Computed properties of W2Cu (Fmmm)

This crystal was derived from W2Ag (Fmmm; itself made from W by substitution) by replacing Ag by Cu.

Method
VASP relaxed the cell in r2SCAN, with PBE PAW potentials (Cu, W_sv), a 500 eV cutoff, Gaussian smearing of 0.1 eV. A copy was also relaxed with the machine-learned potential PET-OMAD-S.

Computing times, on virtual CPUs of a shared Intel Xeon server
Method | k-points | One run
r2SCAN (VASP) | 14×14×14 | 5.5 min on 2 CPUs
r2SCAN-L (VASP) | 14×14×14 | 2.8 min on 2 CPUs
SCAN (VASP) | 14×14×14 | 12 min on 1 CPU
PET-OMAD-S | n/a | under 1 s on 1 CPU
One run is the wall time to compute the 3-atom cell from scratch, at fixed geometry with those k-points, plus any analysis of its bands, orbitals and charges, which differs between methods.

The thermal expansion is from quasi-harmonic theory to first order, for the perfect crystal. Against 74 measured crystals, r2SCAN's mean coefficient was typically 10% off, and one time in ten 30% or more. PBEsol's was no worse, at 9% and 21%. The phonons were computed in supercells, with k-meshes of their own and a smearing of 0.3 eV. The learned potential's expansion is only a rough guide: typically 10% off PBEsol's, and at times a third or more. A metal's electrons add a small part, which the learned potential leaves out. The heat capacity is that of harmonic phonons and any free electrons at the static lattice, with the work of expansion. Against 65 measured crystals, the heat capacity in r2SCAN or PBEsol was typically 1.5% off, and one time in ten 5% or more.

Structure
The crystal is orthorhombic (Fmmm). Its primitive cell in extended XYZ format, in Å:
3
Lattice="1.6221 2.1141 0 -1.6221 2.1141 0 1.6221 0 6.4088" pbc="T T T"
Cu 0 0 0
W 1.622 2.114 4.333
W 0 2.114 2.075

Properties
Method | Formation energy (eV/atom) | Volume per atom (Å³) | Mean linear thermal expansion coefficient at 300 K (10⁻⁶/K) | Heat capacity at constant pressure at 300 K (J/(K·mol of atoms))
r2SCAN | 0.289 | 14.65 | 7.32 | 24.5
PET-OMAD-S | n/a | 14.42 | 8.66 | 24.2

It has no band gap in r2SCAN, and the states at the Fermi level are mainly W d and Cu d.

Stability
At 0 K, r2SCAN finds no imaginary vibration at the zone centre. In r2SCAN it is unstable against its elements.